Relaxed structures: Sr2Ga3

In Sr2Ga3, one Ga atom in 18 (site 3 of 3) was replaced by Al or Ge. All runs used one cell of 30 atoms, in which the atoms and the lattice relaxed.

Sr2Ga3 (C2/c), relaxed in r2SCAN:
{"group": "C2/c", "cell": {"a": 4.778, "b": 26.94, "c": 4.332, "beta": 90.01}, "sites": [["Ga", "4e", 0, 0.3348, 0.25], ["Ga", "4e", 0, 0.3843, 0.75], ["Ga", "4e", 0, 0.4769, 0.75], ["Sr", "4e", 0, 0.0689, 0.75], ["Sr", "4e", 0, 0.2011, 0.25]]}

Sr2Ga3 (C2/c), relaxed in PBEsol:
{"group": "C2/c", "cell": {"a": 4.691, "b": 26.786, "c": 4.307, "beta": 90.01}, "sites": [["Ga", "4e", 0, 0.3342, 0.75], ["Ga", "4e", 0, 0.3841, 0.25], ["Ga", "4e", 0, 0.4768, 0.25], ["Sr", "4e", 0, 0.0691, 0.25], ["Sr", "4e", 0, 0.2016, 0.75]]}

Sr2Ga3 (C2/c), relaxed in r2SCAN+D3(BJ):
{"group": "C2/c", "cell": {"a": 4.74, "b": 26.771, "c": 4.31, "beta": 90.01}, "sites": [["Ga", "4e", 0, 0.3344, 0.75], ["Ga", "4e", 0, 0.3841, 0.25], ["Ga", "4e", 0, 0.4769, 0.25], ["Sr", "4e", 0, 0.069, 0.25], ["Sr", "4e", 0, 0.2015, 0.75]]}

Al substituting for Ga (site 3 of 3) in Sr2Ga3 (C2/c), 1 in 18, relaxed in r2SCAN:
30
Lattice="-4.785 0 4.3407 4.7829 0 8.6793 -2.3915 13.5006 -4.3396" pbc="T T T"
Sr -2.391 11.643 -1.083
Sr 0 1.855 1.085
Ga -2.401 4.455 1.089
Sr -2.395 8.08 1.082
Ga -4.782 10.38 1.088
Ga 0 10.381 1.085
Ga -4.789 12.875 1.084
Ga 0 12.879 1.085
Sr -0.024 5.436 3.231
Ga -2.393 0.619 3.255
Ga -2.393 3.116 3.255
Sr -4.761 5.436 3.279
Ga -4.78 9.046 3.258
Ga -0.006 9.046 3.252
Sr -2.393 11.642 3.255
Sr -0.009 1.848 5.424
Al 2.391 4.429 5.425
Ga -2.384 4.455 5.422
Sr -2.39 8.08 5.429
Sr 2.391 8.098 5.425
Ga -0.004 10.38 5.423
Ga 0.004 12.875 5.426
Ga -2.394 0.619 7.594
Ga 2.391 0.619 7.596
Ga -2.396 3.114 7.573
Ga 2.393 3.114 7.617
Sr -0.001 5.445 7.595
Ga -0.001 9.055 7.595
Sr -2.395 11.643 7.594
Sr 0.007 1.848 9.766

Al substituting for Ga (site 3 of 3) in Sr2Ga3 (C2/c), 1 in 18, relaxed in PBEsol:
30
Lattice="-4.696 0 4.3163 4.694 0 8.6305 -2.347 13.4206 -4.3152" pbc="T T T"
Sr -2.346 11.568 -1.077
Sr 0 1.849 1.079
Ga -2.363 4.446 1.083
Sr -2.351 8.018 1.076
Ga -4.693 10.315 1.082
Ga 0 10.315 1.079
Ga -4.698 12.795 1.078
Ga 0 12.797 1.079
Ga -2.348 0.62 3.237
Ga -2.348 3.101 3.237
Sr -0.021 5.417 3.211
Ga -4.691 8.976 3.24
Ga -0.005 8.976 3.234
Sr -2.348 11.568 3.237
Sr -4.675 5.417 3.263
Sr -0.007 1.842 5.394
Ga -2.333 4.446 5.391
Al 2.347 4.42 5.394
Sr -2.345 8.018 5.398
Sr 2.347 8.036 5.394
Ga -0.004 10.315 5.392
Ga 0.002 12.795 5.396
Ga -2.35 3.098 7.529
Ga -2.35 0.619 7.551
Ga 2.348 0.619 7.553
Ga 2.348 3.098 7.575
Sr -0.001 5.427 7.552
Ga -0.001 8.986 7.552
Sr -2.35 11.568 7.551
Sr 0.004 1.842 9.711

Al substituting for Ga (site 3 of 3) in Sr2Ga3 (C2/c), 1 in 18, relaxed in r2SCAN+D3(BJ):
30
Lattice="-4.7465 0 4.3203 4.7445 0 8.6385 -2.3722 13.4179 -4.3193" pbc="T T T"
Sr -2.372 11.568 -1.078
Sr 0 1.847 1.08
Ga -2.384 4.438 1.084
Sr -2.376 8.019 1.077
Ga -4.743 10.312 1.083
Ga 0 10.313 1.08
Ga -4.751 12.796 1.079
Ga 0 12.799 1.08
Ga -2.373 0.615 3.24
Ga -2.373 3.101 3.24
Sr -0.023 5.414 3.215
Ga -4.741 8.981 3.243
Ga -0.006 8.981 3.237
Sr -2.373 11.567 3.24
Sr -4.724 5.414 3.265
Sr -0.009 1.839 5.399
Ga -2.363 4.438 5.396
Al 2.372 4.41 5.399
Sr -2.37 8.019 5.404
Sr 2.372 8.039 5.399
Ga -0.004 10.312 5.397
Ga 0.004 12.796 5.401
Ga -2.376 3.099 7.537
Ga -2.374 0.615 7.558
Ga 2.371 0.615 7.56
Ga 2.374 3.099 7.582
Sr -0.001 5.424 7.559
Ga -0.001 8.99 7.559
Sr -2.375 11.568 7.558
Sr 0.006 1.839 9.72

Ge substituting for Ga (site 3 of 3) in Sr2Ga3 (C2/c), 1 in 18, relaxed in r2SCAN:
30
Lattice="-4.7874 0 4.3163 4.788 0 8.6333 -2.394 13.4157 -4.3167" pbc="T T T"
Sr -2.396 11.566 -1.081
Sr 0 1.848 1.079
Ga -2.382 4.461 1.07
Sr -2.389 8.011 1.081
Ga -4.793 10.308 1.072
Ga 0 10.306 1.079
Ga -4.77 12.805 1.083
Ga 0 12.786 1.079
Ga -2.394 0.628 3.237
Ga -2.394 3.121 3.237
Sr -4.788 5.38 3.216
Ga -4.796 8.966 3.233
Ga 0.008 8.966 3.242
Sr -2.394 11.568 3.237
Sr 0.001 5.38 3.258
Sr 0.034 1.879 5.389
Ga -2.406 4.461 5.404
Ge 2.394 4.465 5.396
Sr -2.399 8.011 5.394
Sr 2.394 7.978 5.396
Ga 0.005 10.308 5.403
Ga -0.018 12.805 5.392
Ga -2.386 3.106 7.524
Ga -2.39 0.622 7.555
Ga 2.391 0.622 7.553
Ga 2.386 3.106 7.584
Sr 0 5.374 7.554
Ga 0 8.955 7.554
Sr -2.391 11.566 7.556
Sr -0.033 1.879 9.719

Ge substituting for Ga (site 3 of 3) in Sr2Ga3 (C2/c), 1 in 18, relaxed in PBEsol:
30
Lattice="-4.7076 0 4.2912 4.7076 0 8.5823 -2.3538 13.3335 -4.2912" pbc="T T T"
Sr -2.356 11.491 -1.074
Sr 0 1.839 1.073
Ga -2.336 4.448 1.064
Sr -2.349 7.952 1.075
Ga -4.713 10.241 1.066
Ga 0 10.237 1.073
Ga -4.692 12.723 1.076
Ga 0 12.706 1.073
Ga -2.354 0.627 3.218
Ga -2.354 3.105 3.218
Sr -4.706 5.361 3.196
Sr -0.002 5.361 3.241
Ga -4.717 8.897 3.214
Ga 0.009 8.897 3.223
Sr -2.354 11.492 3.218
Sr 0.03 1.872 5.357
Ga -2.372 4.448 5.373
Ge 2.354 4.447 5.364
Sr 2.354 7.919 5.364
Sr -2.358 7.952 5.362
Ga 0.005 10.241 5.371
Ga -0.016 12.723 5.361
Ga -2.346 0.62 7.511
Ga 2.346 0.62 7.508
Ga -2.348 3.091 7.485
Ga 2.348 3.091 7.534
Sr 0 5.353 7.51
Ga 0 8.885 7.51
Sr -2.352 11.491 7.511
Sr -0.03 1.872 9.662

Ge substituting for Ga (site 3 of 3) in Sr2Ga3 (C2/c), 1 in 18, relaxed in r2SCAN+D3(BJ):
30
Lattice="-4.75 0 4.2956 4.7506 0 8.5919 -2.3753 13.3342 -4.296" pbc="T T T"
Sr -2.378 11.493 -1.076
Sr 0 1.84 1.074
Ga -2.361 4.444 1.065
Sr -2.37 7.953 1.076
Ga -4.755 10.242 1.067
Ga 0 10.239 1.074
Ga -4.734 12.727 1.077
Ga 0 12.709 1.074
Ga -2.375 0.625 3.222
Ga -2.375 3.106 3.222
Sr -4.75 5.358 3.2
Sr 0 5.358 3.243
Ga -4.759 8.903 3.217
Ga 0.009 8.903 3.226
Sr -2.375 11.494 3.222
Sr 0.032 1.871 5.363
Ga -2.389 4.444 5.378
Ge 2.375 4.444 5.37
Sr 2.375 7.919 5.37
Sr -2.38 7.953 5.368
Ga 0.005 10.242 5.377
Ga -0.016 12.727 5.366
Ga -2.37 0.618 7.518
Ga 2.371 0.618 7.517
Ga -2.368 3.09 7.488
Ga 2.368 3.09 7.547
Sr 0 5.351 7.518
Ga 0 8.891 7.518
Sr -2.372 11.493 7.52
Sr -0.032 1.871 9.673
